Computed properties of W3MoSi8 (Immm)

The starting structure is that of WSi2 (I4/mmm), with 1/4 of the W replaced by Mo in one ordered arrangement.

We optimised the atoms and lattice with plane-wave PBEsol in Quantum ESPRESSO, keeping the symmetry. For comparison we relaxed it with the machine-learned potential PET-MAD-S 1.6.

Computing times, on virtual CPUs of a shared server
Method | k-points | One run
PBEsol (Quantum ESPRESSO) | 8×8×8 | 9 min on 16 CPUs
PET-MAD-S 1.6 | n/a | under 1 s on 1 CPU
One run is the wall time to compute the 12-atom cell from scratch, at fixed geometry with those k-points, plus any analysis of its bands, orbitals and charges, which differs between methods.

The density of states is a broadened average over interpolated bands, and can be 20% or more from the value at the Fermi level itself.

The crystal is orthorhombic (Immm). Its primitive cell in POSCAR format:
W3MoSi8
1.0
-2.2626 3.9084 4.5252
2.2626 -3.9084 4.5252
2.2626 3.9084 -4.5252
Si Mo W
8 1 3
Direct
0.0843 0.7496 0.3347
0.4148 0.7496 0.6653
0.8348 0 0.8348
0.1652 0 0.1652
0.5852 0.2504 0.3347
0.9157 0.2504 0.6653
0.3343 0.5 0.8343
0.6657 0.5 0.1657
0 0.5 0.5
0.7501 0.7501 0
0.5 0 0.5
0.2499 0.2499 0

Method | Formation energy (eV/atom) | Volume per atom (Å³) | Bulk modulus (GPa) | Density of states within 0.4 eV of E_F (states/eV per atom)
PBEsol | −0.488 | 13.34 | n/a | 0.12
PET-MAD-S 1.6 | −0.349 | 13.31 | 200 | n/a

It has no band gap in PBEsol, and the states at the Fermi level are mainly W d and Mo d.

At 0 K, PET-MAD-S 1.6 finds no imaginary vibration at the zone centre.